Relaxed structures: GaBAs2

One point defect at a time was put into GaBAs2: Ga-on-As antisite (next to 1 B); Ga vacancy; As-on-Ga antisite. The perfect cell has 28 atoms. Its lattice was held, and the atoms relaxed.

A neutral Ga-on-As antisite (next to 1 B) in GaBAs2 (R3m), 28-atom cell, spin-polarized, relaxed in PBE (GPAW):
{"group": "R3", "cell": {"a": 9.885, "c": 18.662}, "sites": [["As", "3a", 0, 0, 0.4359], ["As", "9b", 0.0478, 0.8094, 0.1067], ["As", "9b", 0.0575, 0.8136, 0.6246], ["As", "9b", 0.1428, 0.4272, 0.4351], ["As", "9b", 0.1435, 0.4232, 0.9572], ["B", "3a", 0, 0, 0.0788], ["B", "9b", 0.0504, 0.8107, 0.7356], ["B", "9b", 0.1429, 0.4266, 0.0684], ["Ga", "3a", 0, 0, 0.5695], ["Ga", "3a", 0, 0, 0.9694], ["Ga", "9b", 0.0538, 0.8092, 0.2385], ["Ga", "9b", 0.1541, 0.445, 0.566]]}

A neutral Ga vacancy in GaBAs2 (R3m), 28-atom cell, spin-polarized, relaxed in PBE (GPAW):
{"group": "R3", "cell": {"a": 9.885, "c": 18.662}, "sites": [["As", "3a", 0, 0, 0.3862], ["As", "3a", 0, 0, 0.8733], ["As", "9b", 0.0355, 0.8443, 0.0535], ["As", "9b", 0.0472, 0.8065, 0.5308], ["As", "9b", 0.1417, 0.4258, 0.8673], ["As", "9b", 0.1472, 0.425, 0.3861], ["B", "3a", 0, 0, 0.4978], ["B", "9b", 0.0457, 0.8127, 0.1642], ["B", "9b", 0.1493, 0.435, 0.4976], ["Ga", "9b", 0.058, 0.8063, 0.6646], ["Ga", "9b", 0.1441, 0.4139, 0.0006]]}

A neutral As-on-Ga antisite in GaBAs2 (R3m), 28-atom cell, relaxed in PBE (GPAW):
{"group": "R3", "cell": {"a": 9.885, "c": 18.662}, "sites": [["As", "3a", 0, 0, 0.0024], ["As", "3a", 0, 0, 0.3871], ["As", "3a", 0, 0, 0.8521], ["As", "9b", 0.0459, 0.8065, 0.0585], ["As", "9b", 0.0491, 0.8098, 0.533], ["As", "9b", 0.1434, 0.4262, 0.8662], ["As", "9b", 0.1435, 0.4228, 0.3851], ["B", "3a", 0, 0, 0.499], ["B", "9b", 0.048, 0.8104, 0.1685], ["B", "9b", 0.1453, 0.4308, 0.4953], ["Ga", "9b", 0.0539, 0.8147, 0.6653], ["Ga", "9b", 0.1453, 0.4265, 0.998]]}
